Relaxed structures: Cr3Si

In Cr3Si, every Cr atom was replaced by V, Mo or Ta. Each began in the structure of Cr3Si, and the atoms and the lattice relaxed within its symmetry.

Cr3Si (Pm-3n), relaxed in PBEsol (GPAW):
{"group": "Pm-3n", "cell": {"a": 4.472}, "sites": [["Cr", "6c", 0, 0.5, 0.25], ["Si", "2a", 0, 0, 0]]}

Cr3Si (Pm-3n), relaxed in PBE (VASP):
{"group": "Pm-3n", "cell": {"a": 4.501}, "sites": [["Cr", "6c", 0, 0.5, 0.25], ["Si", "2a", 0, 0, 0]]}

V3Si (Pm-3n), held on the lattice of Cr3Si, relaxed in PBEsol (GPAW):
{"group": "Pm-3n", "cell": {"a": 4.472}, "sites": [["Si", "2a", 0, 0, 0], ["V", "6c", 0, 0.5, 0.25]]}

V3Si (Pm-3n), held on the lattice of Cr3Si, relaxed in PBE (VASP):
{"group": "Pm-3n", "cell": {"a": 4.501}, "sites": [["Si", "2a", 0, 0, 0], ["V", "6c", 0, 0.5, 0.25]]}
